Relaxed structures: Ag2CuSn

Films of Ag2CuSn with (100) faces were cut to different thicknesses. Each has the bulk's composition, and bare surfaces. Indices refer to the conventional cell of the ordered crystal (Pmmn). The in-plane lattice was held at the bulk's, and all atoms relaxed.

The (100) surface of Ag2CuSn (Pmmn), 4.7 Å film, relaxed in PBE (VASP):
8
Lattice="5.7883 0 0 0 5.2378 0 0 0 15.3622" pbc="T T F"
Sn 2.894 3.474 6.36
Ag 1.424 0.849 6.48
Ag 4.364 0.849 6.48
Cu 0 3.422 6.689
Cu 2.894 1.816 8.673
Ag 1.47 4.388 8.883
Ag 4.318 4.388 8.883
Sn 0 1.764 9.002

The (100) surface of Ag2CuSn (Pmmn), 7.1 Å film, relaxed in PBE (VASP):
12
Lattice="5.7883 0 0 0 5.2378 0 0 0 17.7244" pbc="T T F"
Sn 2.894 3.408 6.344
Ag 1.448 0.819 6.482
Ag 4.34 0.819 6.482
Cu 0 3.53 6.64
Sn 0 1.808 8.862
Cu 2.894 1.824 8.862
Ag 1.496 4.377 8.862
Ag 4.292 4.377 8.862
Cu 0 3.53 11.085
Ag 1.448 0.819 11.243
Ag 4.34 0.819 11.243
Sn 2.894 3.408 11.38

The (100) surface of Ag2CuSn (Pmmn), 9.4 Å film, relaxed in PBE (VASP):
16
Lattice="5.7883 0 0 0 5.2378 0 0 0 20.0865" pbc="T T F"
Sn 2.894 3.388 6.433
Ag 1.443 0.77 6.469
Ag 4.345 0.77 6.469
Cu 0 3.546 6.64
Sn 0 1.818 8.776
Cu 2.894 1.785 8.857
Ag 1.475 4.367 8.911
Ag 4.314 4.367 8.911
Ag 1.42 0.871 11.176
Ag 4.369 0.871 11.176
Cu 0 3.453 11.23
Sn 2.894 3.42 11.31
Cu 2.894 1.692 13.447
Ag 1.451 4.468 13.617
Ag 4.337 4.468 13.617
Sn 0 1.85 13.654
